Monoclinic WSbS5 from first principles

WSbS5 was derived from WPO5 (C2/c) by replacing O by S, then replacing P by Sb.

Our DFT code relaxed the cell in r2SCAN, with our DFT code's soft PAW datasets, plane waves to 500 eV, Gaussian smearing of 0.1 eV. A copy was also relaxed with PBEsol (our DFT code).

Computing times, on virtual CPUs of a shared AMD EPYC server
Method | k-points | One run
r2SCAN (our DFT code) | 6×6×4 | 1.7 min on 1 CPU
r2SCAN (VASP) | 6×6×4 | not given
PBEsol (our DFT code) | 6×6×4 | 58 s on 1 CPU
r2SCAN+SOC (our DFT code) | 6×6×4 | 98 s on 4 CPUs
MS-PBEl (VASP) | 6×6×4 | not given
One run is the wall time to compute the 14-atom cell from scratch, at fixed geometry with those k-points, plus any analysis of its bands, orbitals and charges, which differs between methods.

The cell's proportions changed by 26% as it relaxed. A machine-learned potential finds that this structure, once disturbed, distorts and gains at least 141 meV per atom. The formation energy's elemental references include the S8 molecule. The density of states is a broadened average over interpolated bands, and can be 20% or more from the value at the Fermi level itself.

data_WSbS5
_symmetry_space_group_name_H-M 'C2/c'
_symmetry_Int_Tables_number 15
_cell_length_a 6.91
_cell_length_b 11.53
_cell_length_c 8.842
_cell_angle_alpha 90
_cell_angle_beta 112.48
_cell_angle_gamma 90
loop_
_atom_site_label
_atom_site_fract_x
_atom_site_fract_y
_atom_site_fract_z
S1 0 0.1823 0.25
S2 0.178 0.0854 0.6355
S3 0.4557 0.1582 0.0281
Sb1 0 0.5232 0.25
W1 0.25 0.75 0

Formation energy (eV/atom): r2SCAN gives −0.200, PBEsol gives −0.160
Volume per atom (Å³): r2SCAN gives 23.25, PBEsol gives 21.71
Density of states within 0.4 eV of E_F (states/eV per atom): r2SCAN gives 0.36, PBEsol gives 0.39
Highest phonon at Γ (cm⁻¹): PBEsol gives 431

It has no band gap in r2SCAN, and the states at the Fermi level are mainly S p and W d. The machine-learned potential MACE-MPA-0 has no result, as it relaxes the crystal to another structure.

At 0 K, PBEsol finds it unstable, with imaginary vibration at the zone centre (down to 81i cm⁻¹).